Relaxed structures: Cs2SrZn2S4

In Cs2SrZn2S4, every Cs atom was replaced by K, Rb or Tl. Each began in the structure of Cs2SrZn2S4, and the atoms and the lattice relaxed within its symmetry.

Cs2SrZn2S4 (C2/m), relaxed in PBEsol (VASP):
{"group": "C2/m", "cell": {"a": 15.744, "b": 4.069, "c": 8.093, "beta": 109.99}, "sites": [["Cs", "4i", 0.1298, 0, 0.5445], ["S", "4i", 0.0301, 0.5, 0.7676], ["S", "4i", 0.2058, 0, 0.1459], ["Sr", "2a", 0, 0, 0], ["Zn", "4i", 0.172, 0.5, 0.9686]]}

Cs2SrZn2S4 (C2/m), relaxed in vdW-DF2 (SIESTA):
{"group": "C2/m", "cell": {"a": 16.325, "b": 4.269, "c": 8.291, "beta": 109.15}, "sites": [["Cs", "4i", 0.1309, 0, 0.541], ["S", "4i", 0.0293, 0.5, 0.7687], ["S", "4i", 0.2053, 0, 0.1515], ["Sr", "2a", 0, 0, 0], ["Zn", "4i", 0.1714, 0.5, 0.9681]]}

K2SrZn2S4 (C2/m), relaxed in PBEsol (VASP):
{"group": "C2/m", "cell": {"a": 15.549, "b": 3.985, "c": 7.828, "beta": 113.09}, "sites": [["K", "4i", 0.1218, 0, 0.5559], ["S", "4i", 0.0245, 0.5, 0.7532], ["S", "4i", 0.2123, 0, 0.1635], ["Sr", "2a", 0, 0, 0], ["Zn", "4i", 0.1725, 0.5, 0.9718]]}

K2SrZn2S4 (C2/m), relaxed in vdW-DF2 (SIESTA):
{"group": "C2/m", "cell": {"a": 16.032, "b": 4.164, "c": 7.848, "beta": 110.91}, "sites": [["K", "4i", 0.1247, 0, 0.5468], ["S", "4i", 0.0274, 0.5, 0.7529], ["S", "4i", 0.2107, 0, 0.1749], ["Sr", "2a", 0, 0, 0], ["Zn", "4i", 0.1727, 0.5, 0.9739]]}

Rb2SrZn2S4 (C2/m), relaxed in vdW-DF2 (SIESTA):
{"group": "C2/m", "cell": {"a": 16.17, "b": 4.216, "c": 8.032, "beta": 109.95}, "sites": [["Rb", "4i", 0.1277, 0, 0.5428], ["S", "4i", 0.0287, 0.5, 0.7604], ["S", "4i", 0.208, 0, 0.1642], ["Sr", "2a", 0, 0, 0], ["Zn", "4i", 0.1722, 0.5, 0.9712]]}

Tl2SrZn2S4 (C2/m), relaxed in r2SCAN (GPAW):
{"group": "C2/m", "cell": {"a": 15.74, "b": 3.976, "c": 7.768, "beta": 108.95}, "sites": [["S", "4i", 0.0369, 0.5, 0.7534], ["S", "4i", 0.2045, 0, 0.1561], ["Sr", "2a", 0, 0, 0], ["Tl", "4i", 0.1228, 0, 0.5523], ["Zn", "4i", 0.176, 0.5, 0.9728]]}

Tl2SrZn2S4 (C2/m), relaxed in vdW-DF2 (SIESTA):
{"group": "C2/m", "cell": {"a": 16.175, "b": 4.159, "c": 7.969, "beta": 107.93}, "sites": [["S", "4i", 0.0348, 0.5, 0.7568], ["S", "4i", 0.2038, 0, 0.1611], ["Sr", "2a", 0, 0, 0], ["Tl", "4i", 0.1245, 0, 0.542], ["Zn", "4i", 0.1749, 0.5, 0.9734]]}

Rb2SrZn2S4 (C2/m), held on the lattice of Cs2SrZn2S4, relaxed in PBEsol (VASP):
{"group": "C2/m", "cell": {"a": 15.744, "b": 4.069, "c": 8.093, "beta": 110.0}, "sites": [["Rb", "4i", 0.1251, 0, 0.5526], ["S", "4i", 0.0304, 0.5, 0.7655], ["S", "4i", 0.207, 0, 0.1498], ["Sr", "2a", 0, 0, 0], ["Zn", "4i", 0.1725, 0.5, 0.9695]]}

Rb2SrZn2S4 (C2/m), held on the lattice of Cs2SrZn2S4, relaxed in vdW-DF2 (SIESTA):
{"group": "C2/m", "cell": {"a": 16.326, "b": 4.269, "c": 8.291, "beta": 109.16}, "sites": [["Rb", "4i", 0.1266, 0, 0.5467], ["S", "4i", 0.0298, 0.5, 0.7657], ["S", "4i", 0.2064, 0, 0.1562], ["Sr", "2a", 0, 0, 0], ["Zn", "4i", 0.1718, 0.5, 0.9684]]}
